Relaxed structures: SrCaTi2O6

In SrCaTi2O6, one Ca atom in 4 was replaced by Na or Bi. All runs used one cell of 40 atoms, in which the atoms and the lattice relaxed.

Na substituting for Ca in SrCaTi2O6 (I-42m), 1 in 4, spin-polarized, relaxed in r2SCAN:
{"group": "I-4m2", "cell": {"a": 7.706, "c": 15.599}, "sites": [["Ca", "2b", 0, 0, 0.5], ["Ca", "2c", 0, 0.5, 0.25], ["Ca", "2d", 0, 0.5, 0.75], ["Na", "2a", 0, 0, 0], ["O", "8g", 0.2418, 0.2418, 0.5], ["O", "8h", 0.2466, 0.2534, 0.25], ["O", "8i", 0, 0.2088, 0.3781], ["O", "8i", 0, 0.2163, 0.8775], ["O", "8i", 0, 0.2896, 0.6318], ["O", "8i", 0, 0.2921, 0.1289], ["Sr", "4e", 0, 0, 0.2498], ["Sr", "4f", 0, 0.5, 0.5013], ["Ti", "16j", 0.249, 0.2494, 0.1245]]}

Na substituting for Ca in SrCaTi2O6 (I-42m), 1 in 4, spin-polarized, relaxed in PBEsol:
{"group": "I-4m2", "cell": {"a": 7.672, "c": 15.552}, "sites": [["Ca", "2b", 0, 0, 0.5], ["Ca", "2c", 0, 0.5, 0.25], ["Ca", "2d", 0, 0.5, 0.75], ["Na", "2a", 0, 0, 0], ["O", "8g", 0.2418, 0.2418, 0.5], ["O", "8h", 0.2451, 0.2549, 0.25], ["O", "8i", 0, 0.2057, 0.3785], ["O", "8i", 0, 0.2143, 0.8773], ["O", "8i", 0, 0.292, 0.6326], ["O", "8i", 0, 0.2949, 0.1286], ["Sr", "4e", 0, 0, 0.2501], ["Sr", "4f", 0, 0.5, 0.5017], ["Ti", "16j", 0.249, 0.2497, 0.1246]]}

Bi substituting for Ca in SrCaTi2O6 (I-42m), 1 in 4, spin-polarized, relaxed in r2SCAN:
{"group": "I-4m2", "cell": {"a": 7.702, "c": 15.711}, "sites": [["Bi", "2a", 0, 0, 0], ["Ca", "2b", 0, 0, 0.5], ["Ca", "2c", 0, 0.5, 0.25], ["Ca", "2d", 0, 0.5, 0.75], ["O", "8g", 0.2436, 0.2436, 0], ["O", "8h", 0.2484, 0.2516, 0.75], ["O", "8i", 0, 0.2019, 0.8786], ["O", "8i", 0, 0.2043, 0.3811], ["O", "8i", 0, 0.2947, 0.6282], ["O", "8i", 0, 0.2964, 0.1308], ["Sr", "4e", 0, 0, 0.2506], ["Sr", "4f", 0, 0.5, 0.0005], ["Ti", "16j", 0.2483, 0.2496, 0.3741]]}

Bi substituting for Ca in SrCaTi2O6 (I-42m), 1 in 4, spin-polarized, relaxed in PBEsol:
{"group": "I-4m2", "cell": {"a": 7.666, "c": 15.658}, "sites": [["Bi", "2a", 0, 0, 0], ["Ca", "2b", 0, 0, 0.5], ["Ca", "2c", 0, 0.5, 0.25], ["Ca", "2d", 0, 0.5, 0.75], ["O", "8g", 0.2423, 0.2423, 0], ["O", "8h", 0.2492, 0.2508, 0.75], ["O", "8i", 0, 0.2005, 0.8777], ["O", "8i", 0, 0.2025, 0.3819], ["O", "8i", 0, 0.2963, 0.6283], ["O", "8i", 0, 0.2986, 0.1309], ["Sr", "4e", 0, 0, 0.2511], ["Sr", "4f", 0, 0.5, 0.0005], ["Ti", "16j", 0.2485, 0.2499, 0.3741]]}
